Relaxed structures: TeO3

In TeO3, every Te atom was replaced by S, Mo or W. Each began in the structure of TeO3, and the atoms and the lattice relaxed within its symmetry.

TeO3 (Pnma), relaxed in PBEsol (our DFT code):
{"group": "Pnma", "cell": {"a": 5.22, "b": 7.286, "c": 5.033}, "sites": [["O", "4c", 0.0259, 0.25, 0.1279], ["O", "8d", 0.1883, 0.0632, 0.6822], ["Te", "4a", 0, 0, 0]]}

TeO3 (Pnma), relaxed in SOGGA11 (VASP):
{"group": "Pnma", "cell": {"a": 5.276, "b": 7.396, "c": 5.17}, "sites": [["O", "4c", 0.0148, 0.25, 0.0974], ["O", "8d", 0.2032, 0.0486, 0.7005], ["Te", "4a", 0, 0, 0]]}

TeO3 (Pnma), relaxed in r2SCAN (our DFT code):
{"group": "Pnma", "cell": {"a": 5.201, "b": 7.252, "c": 5.006}, "sites": [["O", "4c", 0.0255, 0.25, 0.1231], ["O", "8d", 0.1907, 0.0608, 0.6848], ["Te", "4a", 0, 0, 0]]}

TeO3 (Pnma), relaxed in HSE06 (our DFT code):
{"group": "Pnma", "cell": {"a": 5.188, "b": 7.24, "c": 5.011}, "sites": [["O", "4c", 0.0235, 0.25, 0.1172], ["O", "8d", 0.1933, 0.058, 0.6881], ["Te", "4a", 0, 0, 0]]}

TeO3 (Pnma), relaxed in HSE12s+SOC (our DFT code):
{"group": "Pnma", "cell": {"a": 5.156, "b": 7.192, "c": 4.979}, "sites": [["O", "4c", 0.0228, 0.25, 0.114], ["O", "8d", 0.1948, 0.0565, 0.6899], ["Te", "4a", 0, 0, 0]]}

SO3 (Pnma), unstable to distortion according to a learned potential, relaxed in PBEsol (our DFT code) (doubtful):
{"group": "Pnma", "cell": {"a": 4.95, "b": 6.508, "c": 5.386}, "sites": [["O", "4c", 0.0855, 0.25, 0.0847], ["O", "8d", 0.2418, 0.5636, 0.1416], ["S", "4a", 0, 0, 0]]}

SO3 (Pnma), unstable to distortion according to a learned potential, relaxed in r2SCAN (our DFT code):
{"group": "Pnma", "cell": {"a": 5.023, "b": 6.523, "c": 5.613}, "sites": [["O", "4c", 0.0899, 0.25, 0.0771], ["O", "8d", 0.2386, 0.5628, 0.1297], ["S", "4a", 0, 0, 0]]}

SO3 (Pnma), unstable to distortion according to a learned potential, relaxed in HSE06 (our DFT code) (doubtful: it relaxed to a cell whose proportions differ from the given one's by over 8%):
{"group": "Pnma", "cell": {"a": 5.571, "b": 6.479, "c": 5.725}, "sites": [["O", "4c", 0.0711, 0.25, 0.0783], ["O", "8d", 0.1892, 0.5608, 0.1582], ["S", "4a", 0, 0, 0]]}

SO3 (Pnma), unstable to distortion according to a learned potential, relaxed in HSE12s+SOC (our DFT code) (doubtful: it relaxed to a cell whose proportions differ from the given one's by over 8%):
{"group": "Pnma", "cell": {"a": 5.397, "b": 6.402, "c": 5.598}, "sites": [["O", "4c", 0.0698, 0.25, 0.0787], ["O", "8d", 0.1979, 0.5602, 0.1561], ["S", "4a", 0, 0, 0]]}

MoO3 (Pnma), unstable to distortion according to a learned potential, relaxed in PBEsol (our DFT code):
{"group": "Pnma", "cell": {"a": 5.36, "b": 7.413, "c": 5.239}, "sites": [["Mo", "4a", 0, 0, 0], ["O", "4c", 0.0011, 0.25, 0.0756], ["O", "8d", 0.2476, 0.0383, 0.7467]]}

MoO3 (Pnma), unstable to distortion according to a learned potential, relaxed in r2SCAN (our DFT code):
{"group": "Pnma", "cell": {"a": 5.362, "b": 7.368, "c": 5.201}, "sites": [["Mo", "4a", 0, 0, 0], ["O", "4c", 0.0023, 0.75, 0.9125], ["O", "8d", 0.2433, 0.5443, 0.2572]]}

MoO3 (Pnma), unstable to distortion according to a learned potential, relaxed in HSE06 (our DFT code):
{"group": "Pnma", "cell": {"a": 5.32, "b": 7.434, "c": 5.253}, "sites": [["Mo", "4a", 0, 0, 0], ["O", "4c", 0.0018, 0.25, 0.0578], ["O", "8d", 0.242, 0.0292, 0.7419]]}

MoO3 (Pnma), unstable to distortion according to a learned potential, relaxed in HSE12s+SOC (our DFT code):
{"group": "Pnma", "cell": {"a": 5.29, "b": 7.397, "c": 5.228}, "sites": [["Mo", "4a", 0, 0, 0], ["O", "4c", 0.0015, 0.25, 0.0566], ["O", "8d", 0.2433, 0.0285, 0.7436]]}

WO3 (Pnma), relaxed in PBEsol (our DFT code):
{"group": "Pnma", "cell": {"a": 5.37, "b": 7.521, "c": 5.315}, "sites": [["O", "4c", 0.0018, 0.25, 0.052], ["O", "8d", 0.2415, 0.0262, 0.7413], ["W", "4a", 0, 0, 0]]}

WO3 (Pnma), relaxed in r2SCAN (our DFT code):
{"group": "Pnma", "cell": {"a": 5.333, "b": 7.466, "c": 5.243}, "sites": [["O", "4c", 0.0075, 0.25, 0.0672], ["O", "8d", 0.2205, 0.0338, 0.7193], ["W", "4a", 0, 0, 0]]}

MoO3 (Pnma), held on the lattice of TeO3, relaxed in PBEsol (our DFT code):
{"group": "Pnma", "cell": {"a": 5.22, "b": 7.286, "c": 5.033}, "sites": [["Mo", "4a", 0, 0, 0], ["O", "4c", 0.0197, 0.25, 0.099], ["O", "8d", 0.1988, 0.0504, 0.6944]]}

MoO3 (Pnma), held on the lattice of TeO3, relaxed in SOGGA11 (VASP):
{"group": "Pnma", "cell": {"a": 5.277, "b": 7.396, "c": 5.169}, "sites": [["Mo", "4a", 0, 0, 0], ["O", "4c", 0.0088, 0.25, 0.0683], ["O", "8d", 0.218, 0.0344, 0.7166]]}

MoO3 (Pnma), held on the lattice of TeO3, relaxed in r2SCAN (our DFT code):
{"group": "Pnma", "cell": {"a": 5.201, "b": 7.252, "c": 5.006}, "sites": [["Mo", "4a", 0, 0, 0], ["O", "4c", 0.0223, 0.25, 0.1054], ["O", "8d", 0.1962, 0.0535, 0.6912]]}

MoO3 (Pnma), held on the lattice of TeO3, relaxed in HSE06 (our DFT code):
{"group": "Pnma", "cell": {"a": 5.188, "b": 7.239, "c": 5.01}, "sites": [["Mo", "4a", 0, 0, 0], ["O", "4c", 0.0186, 0.25, 0.0969], ["O", "8d", 0.2004, 0.049, 0.6963]]}

MoO3 (Pnma), held on the lattice of TeO3, relaxed in HSE12s+SOC (our DFT code):
{"group": "Pnma", "cell": {"a": 5.155, "b": 7.192, "c": 4.98}, "sites": [["Mo", "4a", 0, 0, 0], ["O", "4c", 0.0189, 0.25, 0.0978], ["O", "8d", 0.2001, 0.0494, 0.6959]]}
